Relaxed structures: WO3

Films of WO3 with (11-20) faces were cut to different thicknesses. Each has the bulk's composition, and bare surfaces. The in-plane lattice was held at the bulk's, and all atoms relaxed.

The (11-20) surface of WO3 (P6/mmm), 4.9 Å film, relaxed in PBEsol (Quantum ESPRESSO):
16
Lattice="3.8079 0 0 0 12.8232 0 0 0 16.7037" pbc="T T F"
O 1.904 0 5.797
W 0 0 6.338
O 0 3.977 6.708
O 0 8.846 6.708
O 0 1.399 7.376
O 0 11.424 7.376
W 0 3.206 8.352
O 1.904 3.206 8.352
W 0 9.617 8.352
O 1.904 9.617 8.352
O 0 5.012 9.328
O 0 7.811 9.328
O 0 2.435 9.996
O 0 10.389 9.996
W 0 6.412 10.366
O 1.904 6.412 10.907

The (11-20) surface of WO3 (P6/mmm), 8.6 Å film, relaxed in PBEsol (Quantum ESPRESSO):
28
Lattice="3.8079 0 0 0 12.8232 0 0 0 20.4075" pbc="T T F"
O 0 1.917 6.743
O 0 10.906 6.743
O 1.904 0 7.036
W 0 0 7.373
O 1.904 3.169 8.161
O 1.904 9.654 8.161
W 0 3.017 8.352
W 0 9.806 8.352
O 0 4.984 8.815
O 0 7.839 8.815
O 0 1.13 8.902
O 0 11.693 8.902
O 0 3.045 10.204
W 0 6.412 10.204
O 1.904 6.412 10.204
O 0 9.778 10.204
O 0 1.13 11.506
O 0 11.693 11.506
O 0 4.984 11.592
O 0 7.839 11.592
W 0 3.017 12.055
W 0 9.806 12.055
O 1.904 3.169 12.246
O 1.904 9.654 12.246
W 0 0 13.035
O 1.904 0 13.372
O 0 1.917 13.664
O 0 10.906 13.664

The (11-20) surface of WO3 (P6/mmm), 12.3 Å film, relaxed in PBEsol (Quantum ESPRESSO):
40
Lattice="3.8079 0 0 0 12.8232 0 0 0 24.1112" pbc="T T F"
O 1.904 0 6.544
O 0 3.156 6.589
O 0 9.667 6.589
W 0 0 7.091
O 0 1.242 8.262
W 0 3.387 8.323
W 0 9.436 8.323
O 0 11.581 8.262
O 1.904 3.196 8.482
O 1.904 9.627 8.482
O 0 5.157 8.706
O 0 7.666 8.706
O 1.904 6.412 10.121
W 0 6.412 10.24
O 0 2.756 10.252
O 0 10.067 10.252
O 0 5.07 11.486
O 0 7.753 11.486
W 0 3.206 12.056
O 1.904 3.206 12.056
W 0 9.617 12.056
O 1.904 9.617 12.056
O 0 1.342 12.625
O 0 11.481 12.625
W 0 0 13.871
O 0 3.656 13.859
O 0 9.168 13.859
O 1.904 0 13.99
O 0 1.255 15.405
O 0 11.568 15.405
O 1.904 3.216 15.629
O 1.904 9.607 15.629
W 0 3.025 15.788
O 0 5.169 15.849
O 0 7.654 15.849
W 0 9.798 15.788
W 0 6.412 17.021
O 0 3.255 17.523
O 0 9.568 17.523
O 1.904 6.412 17.567
